YHfAs (P4/nmm)

This crystal was derived from YZrAs (P4/nmm) by replacing Zr by Hf.

Method
Our DFT code relaxed the cell in r2SCAN, with our DFT code's soft PAW datasets, plane waves to 500 eV, Gaussian smearing of 0.1 eV. A copy was also relaxed with the hybrid HSE06 (our DFT code).

Computing times, on virtual CPUs of a shared AMD EPYC server
Method | k-points | One run
r2SCAN (our DFT code) | 9×9×5 | 34 s on 1 CPU
SCAN (VASP) | 9×9×5 | not given
r2SCAN-L (VASP) | 9×9×5 | not given
HSE06 (our DFT code) | 7×7×4 | 62 s on 4 CPUs
One run is the wall time to compute the 6-atom cell from scratch, at fixed geometry with those k-points, plus any analysis of its bands, orbitals and charges, which differs between methods.

The plasma energy is the unscreened one, from the bands' slopes on the Fermi surface, which was sampled on a fine grid of its own, and not on the k-mesh. It is not the plasmon's energy, which is shifted by transitions between bands. Among metals that have been measured, Drude fits to optical data mostly come within 10% of such values for simple and noble metals. They are up to about 40% lower for transition metals and their compounds, and lower still for strongly correlated ones. The mean over directions is a root mean square, and can be far from the value in any one direction: here the values in the basal plane and along c differ by a factor of up to 1.9. Spin-orbit coupling can matter with Hf: in tests on metals with 5d elements, it lowered the plasma energy by 5% typically and 17% at most. The resistivity is only the part that phonons cause in a perfect, ordered crystal, by the Boltzmann equation with harmonic phonons and no thermal expansion. In tests, half of 74 compounds measured 1.1 to 2 times r2SCAN's value, or 1.2 to 2.1 times PBEsol's, in part from their defects. A quarter measured more, carbides often several times as much, and a few about a third less than was computed. Spin-orbit coupling is left out, and can matter with Hf: in tests with Ta, W, Re, Ir and Pt, leaving it out put the resistivity 4 to 36% low. The mean over directions is the inverse of the mean conductivity, and is near a polycrystal's value. HSE06 tends to make a metal's bands too wide and its moments too large, so a GGA is often nearer to measurement.

Structure
The crystal is tetragonal (P4/nmm). Its primitive cell in JSON:
{"lattice_angstrom": [[4.0966, 0.0, 0.0], [0.0, 4.0966, 0.0], [0.0, 0.0, 7.8567]], "species": ["As", "As", "Y", "Y", "Hf", "Hf"], "fractional": [[0.5, 0.0, 0.7412], [0.0, 0.5, 0.2588], [0.5, 0.0, 0.3554], [0.0, 0.5, 0.6446], [0.0, 0.0, 0.0], [0.5, 0.5, 0.0]]}

Stability
At 0 K, r2SCAN finds no imaginary vibration in a supercell of 108 atoms.

Properties
Method | Formation energy (eV/atom) | Volume per atom (Å³) | Resistivity from phonons at 300 K (mean over directions), in μΩ cm | Drude plasma energy (mean over directions), in eV
r2SCAN | −1.062 | 21.98 | 37.7 | 3.50
HSE06 | −1.053 | 21.96 | n/a | n/a

It has no band gap in r2SCAN, and the states at the Fermi level are mainly Y d and Hf d. It has none in HSE06 either.